Co3PtNi2Al6 (P4mm)

Co3PtNi2Al6 was derived from Rh3PtNi2Al6 (P4mm; itself made from NiAl by substitution) by replacing Rh by Co.

Method
We optimised the atoms and lattice with plane-wave PBEsol, keeping the symmetry. For comparison we relaxed it with the machine-learned potential SevenNet-0.

Computing times, on virtual CPUs of a shared Intel Xeon (Granite Rapids) server
Method | k-points | One run
PBEsol | 12×12×2 | 90 s on 2 CPUs
r2SCAN | 12×12×2 | 2.5 min on 1 CPU
SevenNet-0 | n/a | under 1 s on 1 CPU
One run is the wall time to compute the 12-atom cell from scratch, at fixed geometry with those k-points, plus any analysis of its bands, orbitals and charges, which differs between methods.

The properties listed below are for a state with no moment on Co or Ni. The density of states is a broadened average over interpolated bands, and can be 20% or more from the value at the Fermi level itself.

Structure
The crystal is tetragonal (P4mm). Its primitive cell in POSCAR format:
Co3PtNi2Al6
1.0
-2.8259 0 0
0 -2.8259 0
0 0 17.9165
Al Ni Co Pt
6 2 3 1
Direct
0.5 0.5 0.0739
0.5 0.5 0.2334
0.5 0.5 0.4307
0.5 0.5 0.5942
0.5 0.5 0.7525
0.5 0.5 0.9153
0 0 0.5128
0 0 0.8339
0 0 0.9938
0 0 0.1544
0 0 0.6738
0 0 0.3314

Stability
At 0 K, SevenNet-0 finds a vibration that is very soft or unstable.

Properties
Property | Method and value
Formation energy (eV/atom) | PBEsol gives −0.679, SevenNet-0 gives −0.708
Volume per atom (Å³) | PBEsol gives 11.92, SevenNet-0 gives 12.29
Bulk modulus (GPa) | SevenNet-0 gives 171
Density of states within 0.4 eV of E_F (states/eV per atom) | PBEsol gives 0.50

It has no band gap in PBEsol.